Computed properties of Ir4Rh4Zn4MgAl3 (P-42m)

Ir4Rh4Zn4MgAl3 was derived from IrRhZnAl (F-43m) by rearranging the Al and Zn atoms into a pattern of space group P-43m, then replacing 25% of the Al by In in an ordered pattern, then replacing In by Mg.

Structure relaxed by r2SCAN in a DFT program. Relaxed separately: the hybrid HSE06 and PBEsol.

Computing times, on virtual CPUs of a shared Intel Xeon server
Method | k-points | One run
r2SCAN | 5×5×5 | 4.1 min on 2 CPUs
PBEsol | 5×5×5 | 3 min on 1 CPU
HSE06 | 5×5×5 | 6.4 min on 16 CPUs
One run is the wall time to compute the 16-atom cell from scratch, at fixed geometry with those k-points, plus any analysis of its bands, orbitals and charges, which differs between methods.

HSE06 tends to make a metal's bands too wide and its moments too large, so a GGA is often nearer to measurement. The density of states is a broadened average over interpolated bands, and can be 20% or more from the value at the Fermi level itself.

Formation energy (eV/atom): r2SCAN gives −0.668, HSE06 gives −0.785, PBEsol gives −0.583
Volume per atom (Å³): r2SCAN gives 13.49, HSE06 gives 13.47, PBEsol gives 13.38
Density of states within 0.4 eV of E_F (states/eV per atom): r2SCAN gives 0.34, HSE06 gives 0.25, PBEsol gives 0.40

It has no band gap in r2SCAN, and the states at the Fermi level are mainly Ir d and Rh d. It has none in HSE06 either. With 7×7×7 k-points in place of 5×5×5, r2SCAN gives a density of states within 0.4 eV of E_F of 0.38 states/eV per atom.

At 0 K, the machine-learned potential PET-OMAD-S finds no imaginary vibration at the zone centre.

data_Ir4Rh4Zn4MgAl3
_symmetry_space_group_name_H-M 'P-42m'
_symmetry_Int_Tables_number 111
_cell_length_a 5.985
_cell_length_b 5.985
_cell_length_c 6.026
_cell_angle_alpha 90
_cell_angle_beta 90
_cell_angle_gamma 90
loop_
_atom_site_label
_atom_site_fract_x
_atom_site_fract_y
_atom_site_fract_z
Mg1 0.5 0.5 0.5
Al1 0 0.5 0
Zn1 0 0 0.5
Zn2 0 0 0
Zn3 0 0.5 0.5
Al2 0.5 0.5 0
Rh1 0.2488 0.7512 0.2453
Ir1 0.2485 0.2485 0.2423